Relaxed structures: RuNiSi2

Films of RuNiSi2 with (001) faces were cut to different thicknesses. Each has the bulk's composition, and bare surfaces. The in-plane lattice was held at the bulk's, and all atoms relaxed.

The (001) surface of RuNiSi2 (P21), 4.6 Å film, relaxed in PBEsol (VASP):
8
Lattice="4.6024 0 0 0 4.5592 0 0 0 16.1716" pbc="T T F"
Ru 3.051 1.787 6.609
Si 3.816 4.052 6.633
Si 0.767 1.884 7.345
Ni 1.57 4.165 7.408
Ni 3.872 0.397 8.763
Si 3.069 2.679 8.826
Si 1.515 0.51 9.538
Ru 0.749 2.776 9.563

The (001) surface of RuNiSi2 (P21), 9.1 Å film, relaxed in PBEsol (VASP):
16
Lattice="4.6024 0 0 0 4.5592 0 0 0 20.7324" pbc="T T F"
Ru 3.034 1.79 6.596
Si 3.822 4.057 6.636
Si 0.752 1.879 7.322
Ni 1.576 4.143 7.432
Ni 3.931 0.438 8.769
Si 3.027 2.695 8.778
Si 1.589 0.456 9.596
Ru 0.679 2.819 9.659
Ru 2.98 1.745 11.073
Si 3.89 4.108 11.136
Si 0.726 1.87 11.954
Ni 1.63 4.127 11.964
Ni 3.877 0.421 13.3
Si 3.053 2.686 13.411
Si 1.521 0.507 14.096
Ru 0.733 2.774 14.136

The (001) surface of RuNiSi2 (P21), 13.7 Å film, relaxed in PBEsol (VASP):
24
Lattice="4.6024 0 0 0 4.5592 0 0 0 25.2932" pbc="T T F"
Ru 3.037 1.785 6.597
Si 3.824 4.053 6.64
Si 0.755 1.875 7.321
Ni 1.582 4.141 7.433
Ni 3.927 0.438 8.767
Si 3.025 2.692 8.778
Si 1.582 0.46 9.595
Ru 0.675 2.825 9.662
Ru 2.974 1.737 11.067
Si 3.887 4.112 11.136
Si 0.723 1.859 11.949
Ni 1.623 4.111 11.982
Ni 3.924 0.455 13.311
Si 3.024 2.707 13.344
Si 1.586 0.454 14.158
Ru 0.673 2.829 14.226
Ru 2.976 1.741 15.631
Si 3.883 4.106 15.699
Si 0.724 1.874 16.515
Ni 1.626 4.128 16.526
Ni 3.883 0.425 17.86
Si 3.057 2.691 17.972
Si 1.523 0.513 18.653
Ru 0.736 2.781 18.696
